Relaxed structures: PbCd3SSe3

In PbCd3SSe3, every Cd atom was replaced by Zn or Hg. Each began in the structure of PbCd3SSe3, and the atoms and the lattice relaxed within its symmetry.

PbCd3SSe3 (P3m1), unstable to distortion according to a learned potential, relaxed in HSE06 (VASP):
{"group": "P3m1", "cell": {"a": 4.324, "c": 15.024}, "sites": [["Cd", "1b", "1/3", "2/3", 0.998], ["Cd", "1c", "2/3", "1/3", 0.2345], ["Cd", "1c", "2/3", "1/3", 0.762], ["Pb", "1b", "1/3", "2/3", 0.5101], ["S", "1b", "1/3", "2/3", 0.7131], ["Se", "1b", "1/3", "2/3", 0.178], ["Se", "1c", "2/3", "1/3", 0.4146], ["Se", "1c", "2/3", "1/3", 0.9415]]}

PbCd3SSe3 (P3m1), unstable to distortion according to a learned potential, relaxed in PBEsol (VASP):
{"group": "P3m1", "cell": {"a": 4.277, "c": 14.894}, "sites": [["Cd", "1b", "1/3", "2/3", 0.9982], ["Cd", "1c", "2/3", "1/3", 0.2352], ["Cd", "1c", "2/3", "1/3", 0.7614], ["Pb", "1b", "1/3", "2/3", 0.5117], ["S", "1b", "1/3", "2/3", 0.713], ["Se", "1b", "1/3", "2/3", 0.1774], ["Se", "1c", "2/3", "1/3", 0.4142], ["Se", "1c", "2/3", "1/3", 0.9405]]}

PbCd3SSe3 (P3m1), unstable to distortion according to a learned potential, relaxed in r2SCAN (VASP):
{"group": "P3m1", "cell": {"a": 4.313, "c": 15.028}, "sites": [["Cd", "1b", "1/3", "2/3", 0.9981], ["Cd", "1c", "2/3", "1/3", 0.2347], ["Cd", "1c", "2/3", "1/3", 0.762], ["Pb", "1b", "1/3", "2/3", 0.5108], ["S", "1b", "1/3", "2/3", 0.7134], ["Se", "1b", "1/3", "2/3", 0.1776], ["Se", "1c", "2/3", "1/3", 0.414], ["Se", "1c", "2/3", "1/3", 0.9411]]}

PbZn3SSe3 (P3m1), unstable to distortion according to a learned potential, relaxed in PBEsol (VASP):
{"group": "P3m1", "cell": {"a": 3.971, "c": 14.397}, "sites": [["Pb", "1b", "1/3", "2/3", 0.5125], ["S", "1b", "1/3", "2/3", 0.7272], ["Se", "1b", "1/3", "2/3", 0.1727], ["Se", "1c", "2/3", "1/3", 0.3984], ["Se", "1c", "2/3", "1/3", 0.9453], ["Zn", "1b", "1/3", "2/3", 0.9988], ["Zn", "1c", "2/3", "1/3", 0.2257], ["Zn", "1c", "2/3", "1/3", 0.7713]]}

PbZn3SSe3 (P3m1), unstable to distortion according to a learned potential, relaxed in r2SCAN (VASP):
{"group": "P3m1", "cell": {"a": 3.994, "c": 14.517}, "sites": [["Pb", "1b", "1/3", "2/3", 0.511], ["S", "1b", "1/3", "2/3", 0.7282], ["Se", "1b", "1/3", "2/3", 0.1728], ["Se", "1c", "2/3", "1/3", 0.3979], ["Se", "1c", "2/3", "1/3", 0.9462], ["Zn", "1b", "1/3", "2/3", 0.9987], ["Zn", "1c", "2/3", "1/3", 0.2247], ["Zn", "1c", "2/3", "1/3", 0.7722]]}

PbHg3SSe3 (P3m1), unstable to distortion according to a learned potential, relaxed in PBEsol (VASP):
{"group": "P3m1", "cell": {"a": 4.313, "c": 14.968}, "sites": [["Hg", "1b", "1/3", "2/3", 0.9973], ["Hg", "1c", "2/3", "1/3", 0.2356], ["Hg", "1c", "2/3", "1/3", 0.759], ["Pb", "1b", "1/3", "2/3", 0.5116], ["S", "1b", "1/3", "2/3", 0.7134], ["Se", "1b", "1/3", "2/3", 0.1783], ["Se", "1c", "2/3", "1/3", 0.4162], ["Se", "1c", "2/3", "1/3", 0.9403]]}

PbHg3SSe3 (P3m1), unstable to distortion according to a learned potential, relaxed in r2SCAN (VASP):
{"group": "P3m1", "cell": {"a": 4.345, "c": 15.139}, "sites": [["Hg", "1b", "1/3", "2/3", 0.9971], ["Hg", "1c", "2/3", "1/3", 0.2345], ["Hg", "1c", "2/3", "1/3", 0.7598], ["Pb", "1b", "1/3", "2/3", 0.5105], ["S", "1b", "1/3", "2/3", 0.7141], ["Se", "1b", "1/3", "2/3", 0.1786], ["Se", "1c", "2/3", "1/3", 0.4159], ["Se", "1c", "2/3", "1/3", 0.9412]]}

PbZn3SSe3 (P3m1), held on the lattice of PbCd3SSe3, relaxed in HSE06 (VASP):
{"group": "P3m1", "cell": {"a": 4.324, "c": 15.025}, "sites": [["Pb", "1b", "1/3", "2/3", 0.4985], ["S", "1b", "1/3", "2/3", 0.7356], ["Se", "1b", "1/3", "2/3", 0.175], ["Se", "1c", "2/3", "1/3", 0.3991], ["Se", "1c", "2/3", "1/3", 0.9522], ["Zn", "1b", "1/3", "2/3", 0.9963], ["Zn", "1c", "2/3", "1/3", 0.2189], ["Zn", "1c", "2/3", "1/3", 0.7762]]}

PbZn3SSe3 (P3m1), held on the lattice of PbCd3SSe3, relaxed in PBEsol (VASP):
{"group": "P3m1", "cell": {"a": 4.277, "c": 14.894}, "sites": [["Pb", "1b", "1/3", "2/3", 0.5004], ["S", "1b", "1/3", "2/3", 0.7346], ["Se", "1b", "1/3", "2/3", 0.1745], ["Se", "1c", "2/3", "1/3", 0.398], ["Se", "1c", "2/3", "1/3", 0.9511], ["Zn", "1b", "1/3", "2/3", 0.9971], ["Zn", "1c", "2/3", "1/3", 0.2203], ["Zn", "1c", "2/3", "1/3", 0.7757]]}

PbZn3SSe3 (P3m1), held on the lattice of PbCd3SSe3, relaxed in r2SCAN (VASP):
{"group": "P3m1", "cell": {"a": 4.313, "c": 15.028}, "sites": [["Pb", "1b", "1/3", "2/3", 0.4979], ["S", "1b", "1/3", "2/3", 0.7371], ["Se", "1b", "1/3", "2/3", 0.1745], ["Se", "1c", "2/3", "1/3", 0.3968], ["Se", "1c", "2/3", "1/3", 0.9526], ["Zn", "1b", "1/3", "2/3", 0.9969], ["Zn", "1c", "2/3", "1/3", 0.2187], ["Zn", "1c", "2/3", "1/3", 0.7773]]}
